Relaxed structures: CdHg5Te6

One point defect at a time was put into CdHg5Te6: Hg vacancy (site 1 of 2); Hg-on-Te antisite (site 2 of 3); Cd-on-Te antisite (site 2 of 3). The perfect cell has 36 atoms. Its lattice was held, and the atoms relaxed.

A neutral Hg vacancy (site 1 of 2) in CdHg5Te6 (P31m), 36-atom cell, relaxed in PBEsol (VASP):
35
Lattice="6.8968 -3.9819 -7.5551 6.8968 3.9819 7.5551 0 -7.9637 7.5551" pbc="T T T"
Hg 4.747 -2.556 -3.781
Hg 9.047 -2.556 -3.781
Cd 6.897 -6.625 -3.695
Te 4.583 -2.66 -0.951
Te 9.211 -2.66 -0.951
Te 6.897 -6.91 -0.893
Hg 4.721 -5.37 -0.06
Hg 9.073 -5.37 -0.06
Hg 6.897 -1.332 -0.004
Hg 2.31 -1.194 -0.027
Hg 11.484 -1.194 -0.027
Te 6.897 -9.284 2.511
Te 4.6 -5.331 2.809
Te 9.193 -5.331 2.809
Te 2.289 -1.299 2.831
Te 6.897 -1.332 2.833
Te 11.504 -1.299 2.831
Cd 6.897 -6.76 3.747
Hg 4.576 -2.671 3.793
Hg 9.217 -2.671 3.793
Cd 6.897 1.342 3.785
Hg 2.331 -6.657 3.919
Hg 11.463 -6.657 3.919
Te 6.897 -6.63 6.59
Te 4.592 -2.667 6.62
Te 9.202 -2.667 6.62
Te 6.897 1.344 6.617
Te 2.063 -6.496 6.691
Te 11.731 -6.496 6.691
Hg 4.499 -5.394 7.522
Hg 9.295 -5.394 7.522
Hg 6.897 -1.321 7.601
Te 4.576 -5.308 10.381
Te 9.217 -5.308 10.381
Te 6.897 -1.342 10.407

A neutral Hg-on-Te antisite (site 2 of 3) in CdHg5Te6 (P31m), 36-atom cell, relaxed in PBEsol (VASP):
{"group": "R3", "cell": {"a": 13.794, "c": 22.665}, "sites": [["Cd", "9b", 0.0042, 0.3365, 0.6107], ["Hg", "3a", 0, 0, 0.1579], ["Hg", "3a", 0, 0, 0.2899], ["Hg", "3a", 0, 0, 0.6064], ["Hg", "3a", 0, 0, 0.9441], ["Hg", "9b", 0.0077, 0.6698, 0.6104], ["Hg", "9b", 0.1097, 0.5548, 0.7814], ["Hg", "9b", 0.1102, 0.5549, 0.108], ["Hg", "9b", 0.1103, 0.8897, 0.777], ["Te", "3a", 0, 0, 0.4822], ["Te", "3a", 0, 0, 0.8199], ["Te", "9b", 0.0022, 0.335, 0.4862], ["Te", "9b", 0.0022, 0.6672, 0.4857], ["Te", "9b", 0.1058, 0.5539, 0.983], ["Te", "9b", 0.1091, 0.22, 0.6521], ["Te", "9b", 0.1097, 0.2205, 0.9887]]}

A neutral Cd-on-Te antisite (site 2 of 3) in CdHg5Te6 (P31m), 36-atom cell, relaxed in PBEsol (VASP):
{"group": "R3", "cell": {"a": 13.794, "c": 22.665}, "sites": [["Cd", "3a", 0, 0, 0.1585], ["Cd", "9b", 0.0021, 0.335, 0.6107], ["Hg", "3a", 0, 0, 0.2839], ["Hg", "3a", 0, 0, 0.6089], ["Hg", "3a", 0, 0, 0.9431], ["Hg", "9b", 0.0035, 0.6691, 0.61], ["Hg", "9b", 0.109, 0.2184, 0.1124], ["Hg", "9b", 0.1105, 0.5551, 0.11], ["Hg", "9b", 0.1109, 0.222, 0.7775], ["Te", "3a", 0, 0, 0.4842], ["Te", "3a", 0, 0, 0.819], ["Te", "9b", 0.0012, 0.3342, 0.8195], ["Te", "9b", 0.0013, 0.667, 0.8189], ["Te", "9b", 0.1081, 0.5545, 0.9852], ["Te", "9b", 0.1098, 0.2212, 0.6526], ["Te", "9b", 0.1105, 0.8892, 0.9874]]}
